Relaxed structures: HIrS2

In HIrS2, every H atom was replaced by Rb or Cs. Each began in the structure of HIrS2, and the atoms and the lattice relaxed within its symmetry.

HIrS2 (R3m), relaxed in PBEsol (Quantum ESPRESSO):
{"group": "R3m", "cell": {"a": 3.616, "c": 16.97}, "sites": [["H", "3a", 0, 0, 0.5222], ["Ir", "3a", 0, 0, 0.0017], ["S", "3a", 0, 0, 0.4034], ["S", "3a", 0, 0, 0.6072]]}

HIrS2 (R3m), relaxed in TPSS (VASP):
{"group": "R3m", "cell": {"a": 3.651, "c": 17.8}, "sites": [["H", "3a", 0, 0, 0.471], ["Ir", "3a", 0, 0, 0.0009], ["S", "3a", 0, 0, 0.3931], ["S", "3a", 0, 0, 0.6005]]}

RbIrS2 (R-3m), unstable to distortion according to a learned potential, relaxed in PBEsol (Quantum ESPRESSO):
{"group": "R-3m", "cell": {"a": 3.684, "c": 24.971}, "sites": [["Ir", "3a", 0, 0, 0], ["Rb", "3b", 0, 0, 0.5], ["S", "6c", 0, 0, 0.3769]]}

RbIrS2 (R-3m), unstable to distortion according to a learned potential, relaxed in TPSS (VASP):
{"group": "R-3m", "cell": {"a": 3.731, "c": 25.245}, "sites": [["Ir", "3b", 0, 0, 0.5], ["Rb", "3a", 0, 0, 0], ["S", "6c", 0, 0, 0.1226]]}

CsIrS2 (R-3m), unstable to distortion according to a learned potential, relaxed in PBEsol (Quantum ESPRESSO):
{"group": "R-3m", "cell": {"a": 3.703, "c": 25.42}, "sites": [["Cs", "3a", 0, 0, 0], ["Ir", "3b", 0, 0, 0.5], ["S", "6c", 0, 0, 0.1245]]}

CsIrS2 (R-3m), unstable to distortion according to a learned potential, relaxed in TPSS (VASP):
{"group": "R-3m", "cell": {"a": 3.753, "c": 25.851}, "sites": [["Cs", "3a", 0, 0, 0], ["Ir", "3b", 0, 0, 0.5], ["S", "6c", 0, 0, 0.1243]]}
